Relaxed structures: In6N5P

In In6N5P, one In atom in 18 (site 4 of 6) was replaced by Ga, Ge or Pb. All runs used one cell of 36 atoms, in which the atoms and the lattice relaxed.

In6N5P (Cm), relaxed in PBE (Quantum ESPRESSO):
{"group": "Cm", "cell": {"a": 13.581, "b": 3.654, "c": 8.751, "beta": 105.02}, "sites": [["In", "2a", 0.0331, 0, 0.5982], ["In", "2a", 0.1114, 0, 0.2277], ["In", "2a", 0.2282, 0.5, 0.9781], ["In", "2a", 0.2862, 0.5, 0.5362], ["In", "2a", 0.3935, 0, 0.2721], ["In", "2a", 0.4426, 0, 0.8895], ["N", "2a", 0.0935, 0.5, 0.079], ["N", "2a", 0.2686, 0, 0.3904], ["N", "2a", 0.3227, 0, 0.0221], ["N", "2a", 0.4231, 0.5, 0.7396], ["N", "2a", 0.4827, 0.5, 0.3411], ["P", "2a", 0.1545, 0.5, 0.6861]]}

Ga substituting for In (site 4 of 6) in In6N5P (Cm), 1 in 18, relaxed in PBE (Quantum ESPRESSO):
36
Lattice="-6.7727 -5.4466 0.022 6.7727 -5.4466 -0.022 -2.2604 0 8.4071" pbc="T T T"
N 4.314 -7.26 0.174
N -2.459 -5.447 0.195
N 4.314 -3.633 0.174
N 1.096 -5.447 0.643
N 1.087 -9.068 0.663
N 1.087 -1.825 0.663
In 1.001 -7.24 1.936
In -5.769 -5.447 1.937
In 1.001 -3.653 1.936
In -2.074 -9.096 2.308
In -2.064 -5.447 2.3
In -2.074 -1.797 2.308
N 5.788 -5.447 2.825
N -1.013 -7.269 2.871
N -1.013 -3.624 2.871
N -4.014 -5.447 3.31
N 2.76 -7.128 3.361
N 2.76 -3.765 3.361
In -4.104 -7.299 4.529
Ga 2.69 -5.447 4.491
In -4.104 -3.594 4.529
In -0.876 -7.233 5.04
In -7.726 -5.447 5.025
In -0.876 -3.661 5.04
P 0.679 -5.447 5.677
P 0.53 -9.099 5.753
P 0.53 -1.794 5.753
N 3.957 -5.447 6.084
N -2.694 -7.254 6.222
N -2.694 -3.639 6.222
In -2.806 -9.084 7.462
In -2.801 -5.447 7.491
In -2.806 -1.81 7.462
In -5.902 -7.264 8.231
In 0.872 -5.447 8.166
In -5.902 -3.629 8.231

Ge substituting for In (site 4 of 6) in In6N5P (Cm), 1 in 18, relaxed in PBE (Quantum ESPRESSO):
36
Lattice="-6.7753 -5.4735 0.0152 6.7753 -5.4735 -0.0152 -2.2528 0 8.4012" pbc="T T T"
N 4.315 -7.294 0.185
N -2.463 -5.473 0.19
N 4.315 -3.653 0.185
N 1.104 -5.473 0.632
N 1.09 -9.108 0.666
N 1.09 -1.839 0.666
In 0.985 -7.267 1.917
In -5.761 -5.473 1.918
In 0.985 -3.68 1.917
In -2.057 -9.152 2.309
In -2.076 -5.473 2.296
In -2.057 -1.795 2.309
N 5.803 -5.473 2.816
N -1.028 -7.304 2.862
N -1.028 -3.643 2.862
N -4.017 -5.473 3.308
N 2.768 -7.09 3.409
N 2.768 -3.857 3.409
In -4.105 -7.326 4.54
Ge 2.683 -5.473 4.509
In -4.105 -3.621 4.54
In -0.862 -7.275 5.025
In -7.688 -5.473 4.998
In -0.862 -3.672 5.025
P 0.689 -5.473 5.674
P 0.522 -9.134 5.758
P 0.522 -1.813 5.758
N 3.934 -5.473 6.001
N -2.678 -7.284 6.212
N -2.678 -3.663 6.212
In -2.798 -9.107 7.461
In -2.799 -5.473 7.485
In -2.798 -1.84 7.461
In -5.891 -7.3 8.228
In 0.898 -5.473 8.179
In -5.891 -3.647 8.228

Pb substituting for In (site 4 of 6) in In6N5P (Cm), 1 in 18, relaxed in PBE (Quantum ESPRESSO):
36
Lattice="-6.7947 -5.5334 0.0023 6.7947 -5.5334 -0.0023 -2.2431 0 8.4671" pbc="T T T"
N 4.336 -7.379 0.186
N -2.459 -5.533 0.181
N 4.336 -3.688 0.186
N 1.098 -9.226 0.671
N 1.099 -5.533 0.674
N 1.098 -1.841 0.671
In 0.991 -7.388 1.902
In -5.788 -5.533 1.922
In 0.991 -3.679 1.902
In -2.039 -9.217 2.3
In -2.059 -5.533 2.299
In -2.039 -1.85 2.3
N -1.005 -7.372 2.879
N 5.789 -5.533 2.882
N -1.005 -3.694 2.879
N 2.767 -7.453 3.262
N -4.021 -5.533 3.303
N 2.767 -3.614 3.262
In -4.115 -7.346 4.546
Pb 2.673 -5.533 4.55
In -4.115 -3.721 4.546
In -0.897 -7.4 5.054
In -7.653 -5.533 5.071
In -0.897 -3.667 5.054
P 0.551 -9.212 5.807
P 0.551 -1.854 5.807
P 0.468 -5.533 5.858
N -2.708 -7.378 6.266
N 4.134 -5.533 6.328
N -2.708 -3.688 6.266
In -2.763 -9.206 7.549
In -2.767 -5.533 7.523
In -2.763 -1.861 7.549
In -5.88 -7.377 8.28
In 0.928 -5.533 8.312
In -5.88 -3.69 8.28

Pb substituting for In (site 4 of 6) in In6N5P (Cm), 1 in 18, relaxed in r2SCAN (VASP):
36
Lattice="-6.7386 -5.4957 0.0024 6.7386 -5.4957 -0.0024 -2.2247 0 8.403" pbc="T T T"
N 4.297 -7.33 0.183
N -2.441 -5.496 0.18
N 4.297 -3.661 0.183
N 1.085 -9.164 0.666
N 1.087 -5.496 0.669
N 1.085 -1.827 0.666
In 0.985 -7.338 1.886
In -5.739 -5.496 1.907
In 0.985 -3.653 1.886
In -2.018 -9.153 2.282
In -2.037 -5.496 2.282
In -2.018 -1.838 2.282
N -0.994 -7.322 2.858
N 5.742 -5.496 2.86
N -0.994 -3.67 2.858
N 2.745 -7.408 3.233
N 2.745 -3.583 3.233
N -3.986 -5.496 3.277
In -4.082 -7.295 4.512
Pb 2.658 -5.496 4.51
In -4.082 -3.696 4.512
In -0.889 -7.348 5.018
In -7.592 -5.496 5.035
In -0.889 -3.644 5.018
P 0.545 -9.15 5.763
P 0.471 -5.496 5.809
P 0.545 -1.841 5.763
N -2.688 -7.328 6.221
N -2.688 -3.664 6.221
N 4.099 -5.496 6.288
In -2.742 -9.143 7.494
In -2.746 -5.496 7.469
In -2.742 -1.848 7.494
In -5.833 -7.326 8.218
In 0.92 -5.496 8.247
In -5.833 -3.665 8.218
